Relaxed structures: VSnSe4

The amount of S in a sheet of VSnSe4 was varied, by putting it in place of one Se atom (next to 2 Sn and 1 V) in cells of 36, 24 and 12 atoms. In each cell the atoms and the in-plane lattice relaxed.

A sheet of VSnSe4, spin-polarized, relaxed in r2SCAN:
12
Lattice="3.6211 0 0 0 12.7461 0 0 0 16.3445" pbc="T T F"
Se 0 5.256 6.552
Se 0 11.656 6.6
Se 1.811 1.834 6.668
Se 1.811 8.708 6.713
Sn 1.811 6.433 8.129
Sn 0 3.083 8.215
V 0 9.798 8.179
V 1.811 12.464 8.166
Se 0 0.807 9.631
Se 0 7.682 9.676
Se 1.811 10.606 9.745
Se 1.811 4.26 9.792

A sheet of VSnSe4, spin-polarized, relaxed in PBEsol:
12
Lattice="3.4793 0 0 0 12.6247 0 0 0 16.3445" pbc="T T F"
Se 0 5.167 6.517
Se 0 11.509 6.534
Se 1.74 1.683 6.638
Se 1.74 8.682 6.757
V 1.74 12.261 8.111
Sn 0 3.032 8.189
Sn 1.74 6.393 8.156
V 0 9.788 8.234
Se 0 0.743 9.587
Se 0 7.742 9.706
Se 1.74 4.258 9.828
Se 1.74 10.541 9.81

S substituting for Se (next to 2 Sn and 1 V) in a sheet of VSnSe4, 4.17% S, spin-polarized, relaxed in r2SCAN (doubtful: the cells may differ in a second way, such as a distortion that only some of them made, so their differences needn't come from the stated change):
36
Lattice="10.9336 0.0584 0 0.0689 12.7118 0 0 0 16.3445" pbc="T T F"
Se 0.037 5.299 6.474
Se 3.674 5.232 6.566
Se 7.295 5.274 6.554
Se 5.406 8.64 6.59
Se 0.098 11.677 6.642
Se 3.67 11.664 6.552
Se 5.453 1.874 6.66
Se 9.196 1.879 6.677
Se 1.832 8.72 6.672
Se 9.118 8.776 6.689
Se 7.398 11.716 6.752
S 1.843 1.865 6.882
V 7.048 9.697 7.907
Sn 0.045 3.166 8.095
Sn 1.852 6.454 8.091
Sn 9.132 6.505 8.081
V 5.397 12.434 8.134
Sn 3.66 3.049 8.239
Sn 7.319 3.041 8.197
Sn 5.491 6.332 8.203
V 0.134 9.808 8.232
V 3.667 9.798 8.16
V 1.906 12.471 8.171
V 9.504 12.606 8.384
Se 7.343 0.793 9.605
Se 3.681 7.656 9.637
Se 7.293 7.701 9.615
Se 9.117 10.575 9.575
Se 3.695 0.801 9.699
Se 9.157 4.293 9.725
Se 10.972 7.71 9.656
Se 5.515 10.551 9.679
Se 0.089 0.857 9.77
Se 5.509 4.206 9.829
Se 1.828 4.271 9.762
Se 1.92 10.597 9.77

S substituting for Se (next to 2 Sn and 1 V) in a sheet of VSnSe4, 4.17% S, spin-polarized, relaxed in PBEsol (doubtful: the run may have ended in a false, metastable or unconverged electronic or spin state):
36
Lattice="10.6831 0.0238 0 0.0278 12.5633 0 0 0 16.3445" pbc="T T F"
Se 0.02 5.217 6.46
Se 3.588 5.156 6.547
Se 7.111 5.178 6.54
Se 3.536 11.522 6.529
Se 5.28 8.567 6.639
Se 0.04 11.53 6.589
Se 5.306 1.773 6.653
Se 8.957 1.771 6.668
Se 1.812 8.631 6.651
Se 8.915 8.687 6.718
Se 7.192 11.607 6.703
S 1.793 1.763 6.86
V 6.894 9.664 7.964
Sn 0.018 3.095 8.109
Sn 1.793 6.359 8.1
Sn 8.91 6.405 8.091
Sn 3.561 3.005 8.23
Sn 7.142 2.987 8.2
Sn 5.358 6.261 8.22
V 0.166 9.691 8.175
V 3.544 9.704 8.165
V 1.829 12.297 8.15
V 5.205 12.278 8.158
V 9.196 12.31 8.329
Se 7.136 0.718 9.586
Se 7.116 7.657 9.631
Se 8.886 10.382 9.626
Se 3.558 0.749 9.706
Se 0.059 0.812 9.71
Se 0.04 7.63 9.659
Se 3.569 7.633 9.651
Se 5.368 10.422 9.717
Se 1.769 4.214 9.787
Se 8.929 4.237 9.76
Se 1.845 10.469 9.79
Se 5.364 4.143 9.857

S substituting for Se (next to 2 Sn and 1 V) in a sheet of VSnSe4, 6.25% S, spin-polarized, relaxed in r2SCAN:
24
Lattice="3.6168 12.7214 0 -7.2335 0 0 0 0 16.3445" pbc="T T F"
Se -3.624 5.229 6.566
Se 0.007 5.229 6.566
Se -3.594 11.672 6.578
Se -0.023 11.672 6.578
Se -1.808 1.855 6.679
Se -1.808 8.646 6.667
Se 1.808 8.704 6.714
S -5.425 1.86 6.851
Sn 1.808 6.436 8.135
V -3.519 9.791 8.102
V -0.098 9.791 8.102
V 1.808 12.417 8.129
Sn -3.629 3.054 8.232
Sn 0.012 3.054 8.232
Sn -1.808 6.369 8.169
V -1.808 12.525 8.183
Se 1.808 10.544 9.647
Se -3.598 0.788 9.659
Se -0.019 0.788 9.659
Se -3.604 7.673 9.663
Se -0.012 7.673 9.663
Se -1.808 10.591 9.732
Se -1.808 4.232 9.822
Se -5.425 4.26 9.808

S substituting for Se (next to 2 Sn and 1 V) in a sheet of VSnSe4, 6.25% S, spin-polarized, relaxed in PBEsol:
24
Lattice="3.4688 12.5867 0 -6.9376 0 0 0 0 16.3445" pbc="T T F"
Se -3.48 5.129 6.518
Se 0.011 5.129 6.518
Se -3.461 11.495 6.514
Se -0.007 11.495 6.514
Se -1.734 1.697 6.633
Se -1.734 8.648 6.734
Se 1.734 8.642 6.736
S -5.203 1.693 6.818
Sn -1.734 6.36 8.149
V 1.734 12.228 8.093
V -1.734 12.268 8.089
Sn -3.473 2.995 8.194
Sn 0.004 2.995 8.194
Sn 1.734 6.368 8.162
V -3.472 9.765 8.202
V 0.003 9.765 8.202
Se -3.454 0.726 9.616
Se -0.015 0.726 9.616
Se -3.463 7.73 9.696
Se -0.006 7.73 9.696
Se -5.203 4.241 9.839
Se -1.734 4.251 9.835
Se -1.734 10.528 9.779
Se 1.734 10.503 9.789

S substituting for Se (next to 2 Sn and 1 V) in a sheet of VSnSe4, 12.5% S, spin-polarized, relaxed in r2SCAN:
12
Lattice="3.6046 0 0 0 12.6565 0 0 0 16.3445" pbc="T T F"
Se 0 5.173 6.528
Se 0 11.626 6.581
Se 1.802 8.643 6.676
S 1.802 1.844 6.848
Sn 1.802 6.358 8.1
V 0 9.746 8.132
Sn 0 3.02 8.22
V 1.802 12.414 8.155
Se 0 7.637 9.638
Se 0 0.782 9.684
Se 1.802 10.527 9.711
Se 1.802 4.236 9.794

S substituting for Se (next to 2 Sn and 1 V) in a sheet of VSnSe4, 12.5% S, spin-polarized, relaxed in PBEsol:
12
Lattice="3.4547 0 0 0 12.551 0 0 0 16.3445" pbc="T T F"
Se 0 5.088 6.514
Se 0 11.483 6.498
Se 1.727 8.613 6.716
S 1.727 1.701 6.805
V 1.727 12.231 8.078
Sn 0 2.959 8.192
Sn 1.727 6.34 8.154
V 0 9.742 8.176
Se 0 0.715 9.64
Se 0 7.719 9.686
Se 1.727 4.237 9.842
Se 1.727 10.492 9.766
